Computed properties of Zr4Co3NiGe4 (I-42m)

This crystal was built from ZrCoGe (P4/nmm) by replacing 25% of the Co by Ni in an ordered pattern.

Method
The geometry is from PBEsol (Quantum ESPRESSO, 45 Ry cutoff) under symmetry constraints. Single-point runs followed with r2SCAN (GPAW). Values from the machine-learned potential SevenNet-0 follow a separate relaxation.

Computing times, on virtual CPUs of a shared Intel Xeon server
Method | k-points | One run
PBEsol (Quantum ESPRESSO) | 6×6×6 | 5 min on 16 CPUs
r2SCAN (GPAW) | 6×6×6 | not given
mBEEF (VASP) | 6×6×6 | not given
SevenNet-0 | n/a | under 1 s on 1 CPU
One run is the wall time to compute the 12-atom cell from scratch, at fixed geometry with those k-points, plus any analysis of its bands, orbitals and charges, which differs between methods.

The density of states is a broadened average over interpolated bands, and can be 20% or more from the value at the Fermi level itself. The spins were started parallel, and another order may lie lower.

Structure
data_Zr4Co3NiGe4
_symmetry_space_group_name_H-M 'I-42m'
_symmetry_Int_Tables_number 121
_cell_length_a 5.352
_cell_length_b 5.352
_cell_length_c 12.806
_cell_angle_alpha 90
_cell_angle_beta 90
_cell_angle_gamma 90
loop_
_atom_site_label
_atom_site_fract_x
_atom_site_fract_y
_atom_site_fract_z
Ni1 0 0 0
Co1 0 0 0.5
Co2 0 0.5 0
Ge1 0.2505 0.2505 0.1162
Zr1 0.2485 0.2485 0.338

Properties
Property | PBEsol | SevenNet-0 | r2SCAN
Formation energy (eV/atom) | −0.756 | −0.722 | n/a
Spin moment per atom (μB) | 0.05 | n/a | 0.27
Volume per atom (Å³) | 15.28 | 15.89 | n/a
Bulk modulus (GPa) | n/a | 147 | n/a
Density of states within 0.4 eV of E_F (states/eV per atom) | 0.75 | n/a | 0.52

It has no band gap in PBEsol, and the states at the Fermi level are mainly Co d and Zr d.

Stability
At 0 K, SevenNet-0 finds no imaginary vibration in a supercell of 48 atoms. Its PBEsol energy of mixing from ZrCoGe and ZrNiGe in the P4/nmm structure is +8 meV/atom.